Computed properties of La3AlO6 (Pm)

This crystal was modelled from La3YO6 (Pm; itself made from La2O3 by substitution) by replacing Y by Al.

Method
Structure relaxed by r2SCAN in the program VASP. Also run on that structure: the hybrid PBE0@PBE (GPAW).

Computing times, on virtual CPUs of a shared Intel Xeon server
Method | k-points | One run
r2SCAN (VASP) | 5×7×4 | not given
LAK (VASP) | 5×7×4 | not given
PBE0@PBE (GPAW) | 3×4×2 | 3 min on 4 CPUs
One run is the wall time to compute the 10-atom cell from scratch, at fixed geometry with those k-points, plus any analysis of its bands, orbitals and charges, which differs between methods.

The cell's proportions changed by 24% as it relaxed. To within 0.02 Å, the relaxed crystal has the higher symmetry Amm2. In a test of crystals so near a higher symmetry, about one in twenty had stopped over 1 meV per atom short of its minimum.

Structure
{"space_group": "Pm (No. 6)", "abc_angstrom": [6.227, 3.86, 6.227], "angles": [90, 101.2, 90], "sites": [["O", "1b", 0.7657, 0.5, 0.7156], ["O", "1b", 0.1348, 0.5, 0.3743], ["O", "1a", 0.9801, 0, 0.9302], ["O", "1a", 0.4282, 0, 0.6798], ["O", "1a", 0.7298, 0, 0.3782], ["O", "1b", 0.4243, 0.5, 0.0848], ["Al", "1a", 0.7247, 0, 0.6746], ["La", "1b", 0.7981, 0.5, 0.1343], ["La", "1b", 0.1843, 0.5, 0.7482], ["La", "1a", 0.33, 0, 0.28]]}

Stability
At 0 K, the machine-learned potential SevenNet-l3i5 finds it unstable, with imaginary vibration in a supercell of 80 atoms (down to 61i cm⁻¹).

Properties
Property | r2SCAN | PBE0@PBE
Band gap (eV) | 3.48 | 5.43
Formation energy (eV/atom) | −3.571 | n/a
Volume per atom (Å³) | 14.68 | n/a

In r2SCAN the gap is direct; the valence edge is mainly O p; the conduction edge is mainly La d and La f. r2SCAN in the program GPAW has no result, as it didn't converge within the allowed steps. PBEsol in the program GPAW has no result, as it didn't converge within the allowed steps.